Relaxed structures: TaN

One point defect at a time was put into TaN: Ta vacancy; H interstitial; O interstitial. The perfect cell has 36 atoms. Its lattice was held, and the atoms relaxed.

A neutral Ta vacancy in TaN (P-6m2), 36-atom cell, relaxed in PBE (VASP):
{"group": "R3m", "cell": {"a": 8.856, "c": 17.4}, "sites": [["N", "9b", 0.0971, 0.5485, 0.6647], ["N", "9b", 0.0977, 0.5489, 0.8352], ["N", "9b", 0.1101, 0.5551, 0.3348], ["N", "9b", 0.1102, 0.5551, 0.1651], ["N", "9b", 0.1104, 0.5552, 0.9996], ["N", "9b", 0.1106, 0.5553, 0.5004], ["Ta", "3a", 0, 0, 0.2417], ["Ta", "3a", 0, 0, 0.4149], ["Ta", "3a", 0, 0, 0.5835], ["Ta", "3a", 0, 0, 0.7519], ["Ta", "3a", 0, 0, 0.9255], ["Ta", "18c", 0.0001, 0.3346, 0.9166], ["Ta", "18c", 0.0011, 0.3383, 0.75]]}

A neutral H interstitial in TaN (P-6m2), 36-atom cell, relaxed in PBE (VASP):
{"group": "R3m", "cell": {"a": 8.856, "c": 17.4}, "sites": [["H", "3a", 0, 0, 0.9713], ["N", "9b", 0.2207, 0.4415, 0.7218], ["N", "9b", 0.2207, 0.4415, 0.5539], ["N", "9b", 0.2217, 0.1108, 0.7212], ["N", "9b", 0.2218, 0.1109, 0.2211], ["N", "9b", 0.2219, 0.1109, 0.5544], ["N", "9b", 0.222, 0.111, 0.3876], ["Ta", "9b", 0.1026, 0.5513, 0.6378], ["Ta", "9b", 0.1108, 0.2216, 0.6378], ["Ta", "9b", 0.1109, 0.5555, 0.8044], ["Ta", "9b", 0.111, 0.5555, 0.971], ["Ta", "9b", 0.111, 0.222, 0.8045], ["Ta", "9b", 0.1111, 0.2222, 0.4711]]}

A neutral O interstitial in TaN (P-6m2), 36-atom cell, relaxed in PBE (VASP):
{"group": "R3m", "cell": {"a": 8.856, "c": 17.4}, "sites": [["N", "9b", 0.2154, 0.4309, 0.7253], ["N", "9b", 0.2155, 0.431, 0.5509], ["N", "9b", 0.2191, 0.1096, 0.22], ["N", "9b", 0.2195, 0.1098, 0.3882], ["N", "9b", 0.2214, 0.1107, 0.5542], ["N", "9b", 0.2214, 0.1107, 0.7212], ["O", "3a", 0, 0, 0.9719], ["Ta", "9b", 0.0904, 0.5452, 0.6378], ["Ta", "9b", 0.1104, 0.2208, 0.8053], ["Ta", "9b", 0.1104, 0.2209, 0.4709], ["Ta", "9b", 0.1106, 0.5553, 0.9707], ["Ta", "9b", 0.1107, 0.2215, 0.6379], ["Ta", "9b", 0.1109, 0.2219, 0.1371]]}
